Relaxed structures: PdSe2

In PdSe2, one Pd atom in 8 was replaced by Be, Ca or Lu. All runs used one cell of 24 atoms, in which the atoms and the lattice relaxed.

PdSe2 (Pa-3), relaxed in vdW-DF3-opt1 (Quantum ESPRESSO):
{"group": "Pa-3", "cell": {"a": 6.201}, "sites": [["Pd", "4a", 0, 0, 0], ["Se", "8c", 0.1131, 0.6131, 0.8869]]}

Be substituting for Pd in PdSe2 (Pa-3), 1 in 8, relaxed in r2SCAN (our DFT code):
24
Lattice="-6.2031 -0.0218 -6.1919 6.2242 -0.0009 -6.2129 0.0001 -6.2065 -6.2138" pbc="T T T"
Se 0.673 -5.546 -16.279
Se 0.713 -3.791 -13.086
Se -0.662 -2.359 -11.751
Se 3.879 -5.552 -11.746
Se -2.422 -5.548 -11.713
Se 0.682 -5.517 -9.988
Se -3.79 -2.427 -9.999
Se 2.441 -2.434 -9.99
Pd 0.011 -3.115 -9.309
Se -2.42 -3.795 -8.629
Se 3.811 -3.802 -8.62
Se -0.661 -0.713 -8.631
Se 0.683 -3.871 -6.867
Se -3.858 -0.677 -6.873
Se 2.443 -0.681 -6.905
Pd -3.102 -3.114 -6.203
Pd 3.112 -3.104 -6.213
Pd 0.011 -0.011 -6.202
Se -0.692 -2.438 -5.533
Pd 0 -3.103 -3.107
Pd -3.102 -0.011 -3.096
Pd 3.112 0 -3.106
Se -0.652 -0.683 -2.339
Be 0 0 0

Be substituting for Pd in PdSe2 (Pa-3), 1 in 8, relaxed in PBEsol (our DFT code):
24
Lattice="-6.089 -0.0218 -6.0884 6.1123 -0.0006 -6.1117 0.0011 -6.111 -6.1112" pbc="T T T"
Se 0.713 -5.418 -16.077
Se 0.723 -3.77 -12.909
Se -2.34 -5.425 -11.5
Se 3.88 -5.423 -11.507
Se -0.693 -2.257 -11.512
Se 0.71 -5.411 -9.86
Se -3.766 -2.343 -9.878
Se 2.335 -2.334 -9.889
Pd 0.012 -3.067 -9.156
Se -0.685 -0.722 -8.452
Se -2.311 -3.799 -8.423
Se 3.79 -3.79 -8.433
Se 0.717 -3.876 -6.799
Se -3.855 -0.711 -6.805
Se 2.365 -0.709 -6.811
Pd -3.044 -3.066 -6.1
Pd 3.057 -3.056 -6.111
Pd 0.012 -0.011 -6.1
Se -0.699 -2.363 -5.402
Pd 0.001 -3.055 -3.056
Pd 3.056 0 -3.056
Pd -3.045 -0.011 -3.044
Se -0.689 -0.715 -2.235
Be 0 0 0

Ca substituting for Pd in PdSe2 (Pa-3), 1 in 8, relaxed in r2SCAN (our DFT code):
{"group": "R-3", "cell": {"a": 8.988, "c": 21.771}, "sites": [["Ca", "3a", 0, 0, 0], ["Pd", "3b", 0, 0, 0.5], ["Pd", "9d", 0, 0.5, 0.5], ["Pd", "9e", 0, 0.5, 0], ["Se", "6c", 0, 0, 0.1941], ["Se", "6c", 0, 0, 0.3032], ["Se", "18f", 0.0198, 0.2832, 0.0706], ["Se", "18f", 0.0209, 0.2571, 0.5655]]}

Ca substituting for Pd in PdSe2 (Pa-3), 1 in 8, relaxed in PBEsol (our DFT code):
{"group": "R-3", "cell": {"a": 8.841, "c": 21.603}, "sites": [["Ca", "3a", 0, 0, 0], ["Pd", "3b", 0, 0, 0.5], ["Pd", "9d", 0, 0.5, 0.5], ["Pd", "9e", 0, 0.5, 0], ["Se", "6c", 0, 0, 0.1916], ["Se", "6c", 0, 0, 0.3053], ["Se", "18f", 0.015, 0.7605, 0.5652], ["Se", "18f", 0.0166, 0.7348, 0.0708]]}

Ca substituting for Pd in PdSe2 (Pa-3), 1 in 8, relaxed in vdW-DF3-opt1 (Quantum ESPRESSO):
{"group": "R-3", "cell": {"a": 8.906, "c": 21.72}, "sites": [["Ca", "3a", 0, 0, 0], ["Pd", "3b", 0, 0, 0.5], ["Pd", "9d", 0, 0.5, 0.5], ["Pd", "9e", 0, 0.5, 0], ["Se", "6c", 0, 0, 0.1919], ["Se", "6c", 0, 0, 0.3051], ["Se", "18f", 0.0157, 0.7603, 0.5652], ["Se", "18f", 0.0169, 0.7362, 0.0704]]}

Lu substituting for Pd in PdSe2 (Pa-3), 1 in 8, relaxed in PBEsol (our DFT code):
24
Lattice="-6.1972 -0.0357 -6.1987 6.2324 -0.0004 -6.234 0 -6.2365 -6.2344" pbc="T T T"
Se 0.787 -5.51 -16.116
Se 0.73 -3.874 -13.178
Se -2.361 -5.528 -11.739
Se 3.682 -5.485 -11.705
Se -0.727 -2.587 -11.682
Se 0.744 -5.542 -10.071
Se 2.378 -2.381 -10.088
Se -3.805 -2.43 -10.04
Pd 0.018 -3.136 -9.334
Se -2.343 -3.892 -8.579
Se 3.84 -3.842 -8.627
Se -0.709 -0.731 -8.596
Se 0.762 -3.685 -6.985
Se -3.647 -0.788 -6.962
Se 2.396 -0.744 -6.929
Pd -3.099 -3.136 -6.217
Pd 3.116 -3.118 -6.234
Pd 0.018 -0.018 -6.216
Se -0.695 -2.398 -5.489
Pd 0 -3.118 -3.117
Pd -3.099 -0.018 -3.099
Pd 3.116 0 -3.117
Se -0.751 -0.763 -2.551
Lu 0 0 0
